Relaxed structures: MgLaCu2Al

In MgLaCu2Al, every Cu atom was replaced by Mn, Pd or Ag. Each began in the structure of MgLaCu2Al, and the atoms and the lattice relaxed within its symmetry.

MgLaCu2Al (I-4m2), relaxed in PBEsol (our DFT code):
{"group": "I-4m2", "cell": {"a": 4.15, "c": 11.185}, "sites": [["Al", "2c", 0, 0.5, 0.25], ["Cu", "4e", 0, 0, 0.3901], ["La", "2a", 0, 0, 0], ["Mg", "2d", 0, 0.5, 0.75]]}

MgLaCu2Al (I-4m2), relaxed in vdW-DF3-opt2 (Quantum ESPRESSO):
{"group": "I-4m2", "cell": {"a": 4.162, "c": 11.234}, "sites": [["Al", "2c", 0, 0.5, 0.25], ["Cu", "4e", 0, 0, 0.3893], ["La", "2a", 0, 0, 0], ["Mg", "2d", 0, 0.5, 0.75]]}

MgLaCu2Al (I-4m2), relaxed in optB88-vdW (VASP):
{"group": "I-4m2", "cell": {"a": 4.183, "c": 11.376}, "sites": [["Al", "2c", 0, 0.5, 0.25], ["Cu", "4e", 0, 0, 0.3888], ["La", "2a", 0, 0, 0], ["Mg", "2d", 0, 0.5, 0.75]]}

MgLaCu2Al (I-4m2), relaxed in r2SCAN (our DFT code):
{"group": "I-4m2", "cell": {"a": 4.197, "c": 11.23}, "sites": [["Al", "2c", 0, 0.5, 0.25], ["Cu", "4e", 0, 0, 0.3887], ["La", "2a", 0, 0, 0], ["Mg", "2d", 0, 0.5, 0.75]]}

MgLaCu2Al (I-4m2), relaxed in HSEsol (our DFT code):
{"group": "I-4m2", "cell": {"a": 4.135, "c": 11.463}, "sites": [["Al", "2c", 0, 0.5, 0.25], ["Cu", "4e", 0, 0, 0.3901], ["La", "2a", 0, 0, 0], ["Mg", "2d", 0, 0.5, 0.75]]}

MgLaMn2Al (I-4m2), spin-polarized, relaxed in optB88-vdW (VASP):
{"group": "I-4m2", "cell": {"a": 4.305, "c": 10.417}, "sites": [["Al", "2c", 0, 0.5, 0.25], ["La", "2a", 0, 0, 0], ["Mg", "2d", 0, 0.5, 0.75], ["Mn", "4e", 0, 0, 0.4037]]}

MgLaMn2Al (I-4m2), spin-polarized, relaxed in r2SCAN (our DFT code) (doubtful):
{"group": "I-4m2", "cell": {"a": 4.387, "c": 11.658}, "sites": [["Al", "2c", 0, 0.5, 0.25], ["La", "2a", 0, 0, 0], ["Mg", "2d", 0, 0.5, 0.75], ["Mn", "4e", 0, 0, 0.3873]]}

MgLaMn2Al (I-4m2), spin-polarized, relaxed in HSE06 (our DFT code) (doubtful):
{"group": "I-4m2", "cell": {"a": 4.515, "c": 11.782}, "sites": [["Al", "2c", 0, 0.5, 0.25], ["La", "2a", 0, 0, 0], ["Mg", "2d", 0, 0.5, 0.75], ["Mn", "4e", 0, 0, 0.3829]]}

MgLaMn2Al (I-4m2), spin-polarized, relaxed in HSEsol (our DFT code) (doubtful):
{"group": "I-4m2", "cell": {"a": 4.463, "c": 11.705}, "sites": [["Al", "2c", 0, 0.5, 0.25], ["La", "2a", 0, 0, 0], ["Mg", "2d", 0, 0.5, 0.75], ["Mn", "4e", 0, 0, 0.3837]]}

MgLaPd2Al (I-4m2), relaxed in PBEsol (our DFT code):
{"group": "I-4m2", "cell": {"a": 4.151, "c": 11.656}, "sites": [["Al", "2c", 0, 0.5, 0.25], ["La", "2a", 0, 0, 0], ["Mg", "2d", 0, 0.5, 0.75], ["Pd", "4e", 0, 0, 0.3841]]}

MgLaPd2Al (I-4m2), relaxed in optB88-vdW (VASP):
{"group": "I-4m2", "cell": {"a": 4.183, "c": 11.831}, "sites": [["Al", "2c", 0, 0.5, 0.25], ["La", "2a", 0, 0, 0], ["Mg", "2d", 0, 0.5, 0.75], ["Pd", "4e", 0, 0, 0.3827]]}

MgLaPd2Al (I-4m2), relaxed in HSE06 (our DFT code):
{"group": "I-4m2", "cell": {"a": 4.205, "c": 11.684}, "sites": [["Al", "2c", 0, 0.5, 0.25], ["La", "2a", 0, 0, 0], ["Mg", "2d", 0, 0.5, 0.75], ["Pd", "4e", 0, 0, 0.3815]]}

MgLaPd2Al (I-4m2), relaxed in HSEsol (our DFT code):
{"group": "I-4m2", "cell": {"a": 4.166, "c": 11.586}, "sites": [["Al", "2c", 0, 0.5, 0.25], ["La", "2a", 0, 0, 0], ["Mg", "2d", 0, 0.5, 0.75], ["Pd", "4e", 0, 0, 0.3822]]}

MgLaAg2Al (I-4m2), relaxed in vdW-DF3-opt2 (Quantum ESPRESSO):
{"group": "I-4m2", "cell": {"a": 4.329, "c": 11.957}, "sites": [["Ag", "4e", 0, 0, 0.3849], ["Al", "2c", 0, 0.5, 0.25], ["La", "2a", 0, 0, 0], ["Mg", "2d", 0, 0.5, 0.75]]}

MgLaAg2Al (I-4m2), relaxed in optB88-vdW (VASP):
{"group": "I-4m2", "cell": {"a": 4.343, "c": 12.035}, "sites": [["Ag", "4e", 0, 0, 0.3846], ["Al", "2c", 0, 0.5, 0.25], ["La", "2a", 0, 0, 0], ["Mg", "2d", 0, 0.5, 0.75]]}

MgLaAg2Al (I-4m2), relaxed in r2SCAN (our DFT code):
{"group": "I-4m2", "cell": {"a": 4.371, "c": 11.859}, "sites": [["Ag", "4e", 0, 0, 0.3838], ["Al", "2c", 0, 0.5, 0.25], ["La", "2a", 0, 0, 0], ["Mg", "2d", 0, 0.5, 0.75]]}

MgLaAg2Al (I-4m2), relaxed in HSE06 (our DFT code):
{"group": "I-4m2", "cell": {"a": 4.336, "c": 12.198}, "sites": [["Ag", "4e", 0, 0, 0.3858], ["Al", "2c", 0, 0.5, 0.25], ["La", "2a", 0, 0, 0], ["Mg", "2d", 0, 0.5, 0.75]]}

MgLaAg2Al (I-4m2), relaxed in HSEsol (our DFT code):
{"group": "I-4m2", "cell": {"a": 4.289, "c": 12.087}, "sites": [["Ag", "4e", 0, 0, 0.3862], ["Al", "2c", 0, 0.5, 0.25], ["La", "2a", 0, 0, 0], ["Mg", "2d", 0, 0.5, 0.75]]}

MgLaAg2Al (I-4m2), held on the lattice of MgLaCu2Al, relaxed in PBEsol (our DFT code):
{"group": "I-4m2", "cell": {"a": 4.15, "c": 11.185}, "sites": [["Ag", "4e", 0, 0, 0.3841], ["Al", "2c", 0, 0.5, 0.25], ["La", "2a", 0, 0, 0], ["Mg", "2d", 0, 0.5, 0.75]]}

MgLaAg2Al (I-4m2), held on the lattice of MgLaCu2Al, relaxed in optB88-vdW (VASP):
{"group": "I-4m2", "cell": {"a": 4.183, "c": 11.378}, "sites": [["Ag", "4e", 0, 0, 0.3837], ["Al", "2c", 0, 0.5, 0.25], ["La", "2a", 0, 0, 0], ["Mg", "2d", 0, 0.5, 0.75]]}

MgLaAg2Al (I-4m2), held on the lattice of MgLaCu2Al, relaxed in r2SCAN (our DFT code):
{"group": "I-4m2", "cell": {"a": 4.197, "c": 11.232}, "sites": [["Ag", "4e", 0, 0, 0.3831], ["Al", "2c", 0, 0.5, 0.25], ["La", "2a", 0, 0, 0], ["Mg", "2d", 0, 0.5, 0.75]]}

MgLaAg2Al (I-4m2), held on the lattice of MgLaCu2Al, relaxed in HSE06 (our DFT code):
{"group": "I-4m2", "cell": {"a": 4.18, "c": 11.568}, "sites": [["Ag", "4e", 0, 0, 0.3849], ["Al", "2c", 0, 0.5, 0.25], ["La", "2a", 0, 0, 0], ["Mg", "2d", 0, 0.5, 0.75]]}

MgLaAg2Al (I-4m2), held on the lattice of MgLaCu2Al, relaxed in HSEsol (our DFT code):
{"group": "I-4m2", "cell": {"a": 4.135, "c": 11.463}, "sites": [["Ag", "4e", 0, 0, 0.3853], ["Al", "2c", 0, 0.5, 0.25], ["La", "2a", 0, 0, 0], ["Mg", "2d", 0, 0.5, 0.75]]}
